Computed properties of Zr4SiN5 (R-3m)

Zr4SiN5 was derived from Zr4TiN5 (R-3m; itself made from ZrN by substitution) by replacing Ti by Si.

Method
r2SCAN: meta-GGA DFT (VASP), gave the structure
PET-OMat-S: machine-learned potential, relaxed for itself
rMS-RPBEl: meta-GGA DFT (VASP), relaxed for itself

Computing times, on virtual CPUs of a shared AMD EPYC server
Method | k-points | One run
r2SCAN (VASP) | 11×11×11 | 3.3 min on 8 CPUs
r2SCAN+rVV10 (VASP) | 11×11×11 | 7.8 min on 6 CPUs
rMS-RPBEl (VASP) | 11×11×11 | 2.3 min on 12 CPUs
PET-OMat-S | n/a | under 1 s on 1 CPU
One run is the wall time to compute the 10-atom cell from scratch, at fixed geometry with those k-points, plus any analysis of its bands, orbitals and charges, which differs between methods.

rMS-RPBEl is a regularised meta-GGA “made simple”, meant for molecules on metals. The density of states is a broadened average over interpolated bands, and can be 20% or more from the value at the Fermi level itself.

Structure
The crystal is trigonal (R-3m). Its primitive cell in POSCAR format:
Zr4SiN5
1.0
1.5529 2.6896 0
-1.5529 2.6896 0
0 -1.7931 13.471
N Si Zr
5 1 4
Direct
0 0 0
0.4007 0.4007 0.2021
0.8091 0.8091 0.4272
0.1909 0.1909 0.5728
0.5993 0.5993 0.7979
0.5 0.5 0.5
0.7012 0.7012 0.1036
0.1004 0.1004 0.3011
0.8996 0.8996 0.6989
0.2988 0.2988 0.8964

Stability
At 0 K, PET-OMat-S finds no imaginary vibration in a supercell of 40 atoms.

Properties
Property | r2SCAN | PET-OMat-S | rMS-RPBEl
Formation energy (eV/atom) | −1.462 | −1.344 | −1.158
Volume per atom (Å³) | 11.25 | 11.36 | 11.30
Bulk modulus (GPa) | n/a | 228 | n/a
Density of states at E_F (states/eV per atom) | 0.36 | n/a | 0.36

It has no band gap in r2SCAN, and the states at the Fermi level are mainly Zr d. With 15×15×15 k-points in place of 11×11×11, r2SCAN gives a density of states at E_F of 0.32 states/eV per atom.